Relaxed structures: MoN

Films of MoN with (11-20) faces were cut to different thicknesses. Each has the bulk's composition, and bare surfaces. The in-plane lattice was held at the bulk's, and all atoms relaxed.

The (11-20) surface of MoN (P-6m2), 4.3 Å film, relaxed in PBEsol (Quantum ESPRESSO):
6
Lattice="4.9228 0 0 0 2.8235 0 0 0 15.8462" pbc="T T F"
N 4.05 1.412 6.583
Mo 2.576 0 6.661
Mo 4.878 0 7.923
N 1.562 1.412 7.923
Mo 2.576 0 9.185
N 4.05 1.412 9.263

The (11-20) surface of MoN (P-6m2), 8.5 Å film, relaxed in PBE (VASP):
12
Lattice="4.9762 0 0 0 2.8525 0 0 0 20.1154" pbc="T T F"
N 4.131 1.426 6.524
Mo 2.615 0 6.648
Mo 4.94 0 7.838
N 1.609 1.426 7.866
Mo 2.469 0 9.331
N 4.141 1.426 9.358
Mo 4.957 0 10.785
N 1.653 1.426 10.757
N 4.098 1.426 12.25
Mo 2.452 0 12.278
Mo 0.126 0 13.468
N 1.643 1.426 13.591
